Relaxed structures: Ga2NAs

Films of Ga2NAs with (11-20) faces were cut to different thicknesses. Each has the bulk's composition, and bare surfaces. Indices refer to the conventional cell of the ordered crystal (P3m1). The in-plane lattice was held at the bulk's, and all atoms relaxed.

The (11-20) surface of Ga2NAs (P3m1), 3.6 Å film, relaxed in PBE (VASP):
8
Lattice="6.1 0 0 0 6.286 0 0 0 14.8149" pbc="T T F"
As 5.229 2.881 5.955
Ga 3.064 2.881 7.068
Ga 0.255 1.31 7.408
N 2.126 1.31 7.408
Ga 0.255 4.453 7.407
N 2.126 4.453 7.407
Ga 3.064 6.024 7.747
As 5.229 6.024 8.859

The (11-20) surface of Ga2NAs (P3m1), 5.4 Å film, relaxed in PBE (VASP):
12
Lattice="6.1 0 0 0 6.286 0 0 0 16.6298" pbc="T T F"
As 5.308 3.356 6.026
Ga 0.294 1.295 6.659
N 2.166 1.131 6.788
Ga 3.061 2.807 6.907
Ga 0.205 3.988 8.315
N 2.237 4.127 8.315
Ga 2.691 6.227 8.315
As 5.236 6.197 8.315
Ga 3.061 2.807 9.723
N 2.166 1.131 9.842
Ga 0.294 1.295 9.97
As 5.308 3.356 10.604

The (11-20) surface of Ga2NAs (P3m1), 7.3 Å film, relaxed in PBE (VASP):
16
Lattice="6.1 0 0 0 6.286 0 0 0 18.4447" pbc="T T F"
As 5.288 3.274 5.866
Ga 0.295 1.355 6.807
N 2.155 1.223 7.064
Ga 3.148 2.857 7.063
Ga 0.239 4.056 8.03
N 2.234 4.161 8.263
Ga 2.722 6.205 8.371
As 5.269 6.204 8.385
Ga 2.722 3.062 10.074
As 5.269 3.061 10.06
N 2.234 1.018 10.181
Ga 0.239 0.913 10.415
N 2.155 4.366 11.381
Ga 3.148 6 11.381
Ga 0.295 4.498 11.638
As 5.288 0.131 12.579
